Relaxed structures: ZrTa2Ir2Ga2

One point defect at a time was put into ZrTa2Ir2Ga2: Ir-on-Ta antisite; Ir vacancy. The perfect cell has 28 atoms. Its lattice was held, and the atoms relaxed.

ZrTa2Ir2Ga2 (R-3m), relaxed in r2SCAN+SOC:
{"group": "R-3m", "cell": {"a": 4.32, "c": 23.569}, "sites": [["Ga", "6c", 0, 0, 0.3963], ["Ir", "6c", 0, 0, 0.2376], ["Ta", "6c", 0, 0, 0.1269], ["Zr", "3a", 0, 0, 0]]}

A neutral Ir-on-Ta antisite in ZrTa2Ir2Ga2 (R-3m), 28-atom cell, relaxed in r2SCAN:
{"group": "R3m", "cell": {"a": 8.644, "c": 23.591}, "sites": [["Ga", "3a", 0, 0, 0.4081], ["Ga", "3a", 0, 0, 0.6157], ["Ga", "9b", 0.1675, 0.335, 0.9336], ["Ga", "9b", 0.1727, 0.3455, 0.7267], ["Ir", "3a", 0, 0, 0.2362], ["Ir", "3a", 0, 0, 0.7352], ["Ir", "3a", 0, 0, 0.8601], ["Ir", "9b", 0.0023, 0.5012, 0.2414], ["Ir", "9b", 0.1672, 0.3345, 0.0996], ["Ta", "3a", 0, 0, 0.1282], ["Ta", "9b", 0.172, 0.344, 0.2077], ["Ta", "9b", 0.1811, 0.3622, 0.4632], ["Zr", "3a", 0, 0, 0.9893], ["Zr", "9b", 0.0272, 0.5136, 0.0035]]}

A neutral Ir-on-Ta antisite in ZrTa2Ir2Ga2 (R-3m), 28-atom cell, relaxed in PBEsol:
{"group": "R3m", "cell": {"a": 8.615, "c": 23.303}, "sites": [["Ga", "3a", 0, 0, 0.3833], ["Ga", "3a", 0, 0, 0.5917], ["Ga", "9b", 0.0018, 0.5009, 0.3997], ["Ga", "9b", 0.0118, 0.5059, 0.6079], ["Ir", "3a", 0, 0, 0.1399], ["Ir", "3a", 0, 0, 0.2648], ["Ir", "3a", 0, 0, 0.7632], ["Ir", "9b", 0.001, 0.5005, 0.2344], ["Ir", "9b", 0.1677, 0.3355, 0.0905], ["Ta", "3a", 0, 0, 0.8722], ["Ta", "9b", 0.0108, 0.5054, 0.1255], ["Ta", "9b", 0.0292, 0.5146, 0.87], ["Zr", "3a", 0, 0, 0.011], ["Zr", "9b", 0.1801, 0.3602, 0.33]]}

A neutral Ir-on-Ta antisite in ZrTa2Ir2Ga2 (R-3m), 28-atom cell, relaxed in r2SCAN+SOC:
{"group": "R3m", "cell": {"a": 8.64, "c": 23.569}, "sites": [["Ga", "3a", 0, 0, 0.4084], ["Ga", "3a", 0, 0, 0.6157], ["Ga", "9b", 0.1675, 0.335, 0.9333], ["Ga", "9b", 0.1726, 0.3451, 0.7269], ["Ir", "3a", 0, 0, 0.2363], ["Ir", "3a", 0, 0, 0.7354], ["Ir", "3a", 0, 0, 0.8609], ["Ir", "9b", 0.0019, 0.5009, 0.2416], ["Ir", "9b", 0.1673, 0.3346, 0.0992], ["Ta", "3a", 0, 0, 0.1281], ["Ta", "9b", 0.172, 0.344, 0.2075], ["Ta", "9b", 0.181, 0.362, 0.4633], ["Zr", "3a", 0, 0, 0.9894], ["Zr", "9b", 0.0278, 0.5139, 0.0034]]}

A neutral Ir vacancy in ZrTa2Ir2Ga2 (R-3m), 28-atom cell, relaxed in r2SCAN:
{"group": "R3m", "cell": {"a": 8.644, "c": 23.591}, "sites": [["Ga", "3a", 0, 0, 0.4035], ["Ga", "3a", 0, 0, 0.6074], ["Ga", "9b", 0.0113, 0.5056, 0.3989], ["Ga", "9b", 0.1675, 0.335, 0.9376], ["Ir", "3a", 0, 0, 0.2373], ["Ir", "9b", 0.0017, 0.5008, 0.7641], ["Ir", "9b", 0.002, 0.501, 0.2392], ["Ta", "3a", 0, 0, 0.1275], ["Ta", "3a", 0, 0, 0.8768], ["Ta", "9b", 0.1687, 0.3373, 0.2059], ["Ta", "9b", 0.1786, 0.3572, 0.4611], ["Zr", "3a", 0, 0, 0.0011], ["Zr", "9b", 0.0056, 0.5028, 0.0005]]}

A neutral Ir vacancy in ZrTa2Ir2Ga2 (R-3m), 28-atom cell, relaxed in PBEsol:
{"group": "R3m", "cell": {"a": 8.615, "c": 23.303}, "sites": [["Ga", "3a", 0, 0, 0.3927], ["Ga", "3a", 0, 0, 0.5907], ["Ga", "9b", 0.0001, 0.5001, 0.3999], ["Ga", "9b", 0.1728, 0.3456, 0.9405], ["Ir", "3a", 0, 0, 0.7657], ["Ir", "9b", 0.1682, 0.3364, 0.0934], ["Ir", "9b", 0.1683, 0.3367, 0.5722], ["Ta", "3a", 0, 0, 0.1292], ["Ta", "3a", 0, 0, 0.876], ["Ta", "9b", 0.0075, 0.5038, 0.1302], ["Ta", "9b", 0.0339, 0.5169, 0.8753], ["Zr", "3a", 0, 0, 0.0032], ["Zr", "9b", 0.1831, 0.3662, 0.3343]]}

A neutral Ir vacancy in ZrTa2Ir2Ga2 (R-3m), 28-atom cell, relaxed in r2SCAN+SOC:
{"group": "R3m", "cell": {"a": 8.64, "c": 23.569}, "sites": [["Ga", "3a", 0, 0, 0.4004], ["Ga", "3a", 0, 0, 0.6046], ["Ga", "9b", 0.0113, 0.5057, 0.3966], ["Ga", "9b", 0.1676, 0.3352, 0.935], ["Ir", "3a", 0, 0, 0.235], ["Ir", "9b", 0.0014, 0.5007, 0.761], ["Ir", "9b", 0.0018, 0.5009, 0.2366], ["Ta", "3a", 0, 0, 0.125], ["Ta", "3a", 0, 0, 0.8746], ["Ta", "9b", 0.1685, 0.337, 0.2031], ["Ta", "9b", 0.1781, 0.3561, 0.4586], ["Zr", "3a", 0, 0, 0.9987], ["Zr", "9b", 0.0033, 0.5017, 0.9977]]}
